Computed properties of MnFe2Pd4Ni5 (Pmmm)

This crystal was modelled from MnFe2Co4Ni5 (Pmmm; itself made from Ni3Fe by substitution) by replacing Co by Pd.

PBEsol: plane-wave DFT, gave the structure
PET-OMat-S: machine-learned potential, relaxed for itself

Computing times, on virtual CPUs of a shared Intel Xeon (Granite Rapids) server
Method | k-points | One run
PBEsol | 9×9×3 | 90 s on 12 CPUs
PET-OMat-S | n/a | under 1 s on 1 CPU
One run is the wall time to compute the 12-atom cell from scratch, at fixed geometry with those k-points, plus any analysis of its bands, orbitals and charges, which differs between methods.

The density of states is a broadened average over interpolated bands, and can be 20% or more from the value at the Fermi level itself. The formation energy's elemental references include antiferromagnetic fcc Mn. Bulk MnFe2Pd4Ni5 was computed with parallel spins. At its relaxed geometry under PBEsol, one antiparallel start ends about 20 meV per magnetic atom higher, and no other order was tried.

Formation energy (eV/atom): PBEsol gives −0.077, PET-OMat-S gives −0.102
Spin moment per atom (μB): PBEsol gives 1.18
Volume per atom (Å³): PBEsol gives 12.28, PET-OMat-S gives 12.83
Bulk modulus (GPa): PET-OMat-S gives 166
Density of states within 0.4 eV of E_F (states/eV per atom): PBEsol gives 0.75

It has no band gap in PBEsol, and the states at the Fermi level are mainly Ni d and Pd d.

At 0 K, PET-OMat-S finds no imaginary vibration in a supercell of 48 atoms.

data_MnFe2Pd4Ni5
_symmetry_space_group_name_H-M 'Pmmm'
_symmetry_Int_Tables_number 47
_cell_length_a 3.644
_cell_length_b 3.669
_cell_length_c 11.026
_cell_angle_alpha 90
_cell_angle_beta 90
_cell_angle_gamma 90
loop_
_atom_site_label
_atom_site_fract_x
_atom_site_fract_y
_atom_site_fract_z
Mn1 0 0 0.5
Fe1 0 0 0.1629
Pd1 0 0.5 0
Pd2 0.5 0 0.3222
Pd3 0.5 0.5 0.5
Ni1 0.5 0 0
Ni2 0.5 0.5 0.1615
Ni3 0 0.5 0.3187